Relaxed structures: Ag3Mn3VSe8

One point defect at a time was put into Ag3Mn3VSe8: Mn vacancy; Se vacancy (6-fold site); V interstitial. The perfect cell has 30 atoms. Its lattice was held, and the atoms relaxed.

Ag3Mn3VSe8 (R-3m), spin-polarized, relaxed in r2SCAN:
{"group": "R-3m", "cell": {"a": 7.415, "c": 19.761}, "sites": [["Ag", "9d", 0, 0.5, 0.5], ["Mn", "9e", 0, 0.5, 0], ["Se", "6c", 0, 0, 0.2584], ["Se", "18h", 0.004, 0.502, 0.7393], ["V", "3a", 0, 0, 0]]}

A neutral Se vacancy (6-fold site) in Ag3Mn3VSe8 (R-3m), 30-atom cell, spin-polarized, relaxed in r2SCAN:
{"group": "R3m", "cell": {"a": 7.415, "c": 39.521}, "sites": [["Ag", "9b", 0.1789, 0.3579, 0.0835], ["Ag", "9b", 0.1841, 0.3683, 0.5813], ["Mn", "9b", 0.1702, 0.3404, 0.3317], ["Mn", "9b", 0.1818, 0.3636, 0.833], ["Se", "3a", 0, 0, 0.1224], ["Se", "3a", 0, 0, 0.3682], ["Se", "3a", 0, 0, 0.6283], ["Se", "9b", 0.0118, 0.5059, 0.6298], ["Se", "9b", 0.1672, 0.3343, 0.703], ["Se", "9b", 0.1693, 0.3387, 0.2059], ["Se", "9b", 0.1703, 0.3406, 0.4679], ["V", "3a", 0, 0, 0.0031], ["V", "3a", 0, 0, 0.5001]]}

A neutral Se vacancy (6-fold site) in Ag3Mn3VSe8 (R-3m), 30-atom cell, spin-polarized, relaxed in PBEsol:
{"group": "R3m", "cell": {"a": 7.234, "c": 39.299}, "sites": [["Ag", "9b", 0.179, 0.3579, 0.085], ["Ag", "9b", 0.2074, 0.4149, 0.5721], ["Mn", "9b", 0.1715, 0.3431, 0.3318], ["Mn", "9b", 0.1745, 0.3489, 0.8367], ["Se", "3a", 0, 0, 0.1272], ["Se", "3a", 0, 0, 0.3674], ["Se", "3a", 0, 0, 0.6288], ["Se", "9b", 0.0071, 0.5036, 0.6306], ["Se", "9b", 0.1672, 0.3343, 0.7034], ["Se", "9b", 0.1696, 0.3391, 0.2068], ["Se", "9b", 0.1714, 0.3428, 0.4687], ["V", "3a", 0, 0, 0.0009], ["V", "3a", 0, 0, 0.5004]]}

A neutral V interstitial in Ag3Mn3VSe8 (R-3m), 30-atom cell, spin-polarized, relaxed in r2SCAN:
{"group": "R-3m", "cell": {"a": 7.415, "c": 39.521}, "sites": [["Ag", "9d", 0, 0.5, 0.5], ["Ag", "9e", 0, 0.5, 0], ["Mn", "18h", 0.0022, 0.5011, 0.7496], ["Se", "6c", 0, 0, 0.1199], ["Se", "6c", 0, 0, 0.38], ["Se", "18h", 0.0086, 0.5043, 0.381], ["Se", "18h", 0.0118, 0.5059, 0.123], ["V", "3b", 0, 0, 0.5], ["V", "6c", 0, 0, 0.249]]}

A neutral V interstitial in Ag3Mn3VSe8 (R-3m), 30-atom cell, spin-polarized, relaxed in PBEsol:
{"group": "R-3m", "cell": {"a": 7.234, "c": 39.299}, "sites": [["Ag", "9d", 0, 0.5, 0.5], ["Ag", "9e", 0, 0.5, 0], ["Mn", "18h", 0.0033, 0.5017, 0.7494], ["Se", "6c", 0, 0, 0.1197], ["Se", "6c", 0, 0, 0.3804], ["Se", "18h", 0.0106, 0.5053, 0.3813], ["Se", "18h", 0.0156, 0.5078, 0.1227], ["V", "3b", 0, 0, 0.5], ["V", "6c", 0, 0, 0.2476]]}
